Computed properties of SbAl4PAs4 (Imm2)

SbAl4PAs4 was built from InAl4PAs4 (Imm2; itself made from AlAs by substitution) by replacing In by Sb.

How was it computed?
VASP relaxed the cell in r2SCAN, with PBE PAW potentials (Al, P, As, Sb), a 450 eV cutoff, Gaussian smearing of 0.1 eV. A copy was also relaxed with PBEsol (VASP).

Computing times, on virtual CPUs of a shared Intel Xeon server
Method | k-points | One run
r2SCAN (VASP) | 8×8×8 | 6 min on 2 CPUs
PBEsol (VASP) | 8×8×8 | 2.3 min on 2 CPUs
SCAN (VASP) | 8×8×8 | 9.5 min on 2 CPUs
r2SCAN-L (VASP) | 8×8×8 | 5.4 min on 2 CPUs
One run is the wall time to compute the 10-atom cell from scratch, at fixed geometry with those k-points, plus any analysis of its bands, orbitals and charges, which differs between methods.

A machine-learned potential finds that this structure, once disturbed, distorts and gains at least 50 meV per atom. The formation energy's elemental references include orthorhombic P. The density of states is a broadened average over interpolated bands, and can be 20% or more from the value at the Fermi level itself.

Where are the atoms?
The crystal is orthorhombic (Imm2). Its primitive cell in JSON:
{"lattice_angstrom": [[0.0, -4.0253, 0.0], [-4.0294, 0.0, 0.0], [2.0147, -2.0126, -14.9734]], "species": ["Al", "Al", "Al", "Al", "P", "As", "As", "As", "As", "Sb"], "fractional": [[0.9897, 0.0103, 0.0206], [0.3951, 0.6049, 0.2098], [0.8007, 0.1993, 0.3986], [0.2131, 0.7869, 0.5737], [0.7569, 0.7431, 0.4863], [0.9425, 0.5575, 0.115], [0.348, 0.152, 0.3041], [0.1666, 0.3334, 0.6669], [0.5363, 0.9637, 0.9274], [0.6012, 0.3988, 0.7976]]}

What does the calculation predict?
Formation energy (eV/atom): r2SCAN gives −0.372, PBEsol gives −0.225
Volume per atom (Å³): r2SCAN gives 24.29, PBEsol gives 24.16
Density of states at E_F (states/eV per atom): r2SCAN gives 0.21, PBEsol gives 0.26
Highest phonon at Γ (cm⁻¹): PBEsol gives 406

It has no band gap in r2SCAN.

What is known of its stability?
At 0 K, r2SCAN finds a vibration that is very soft or unstable.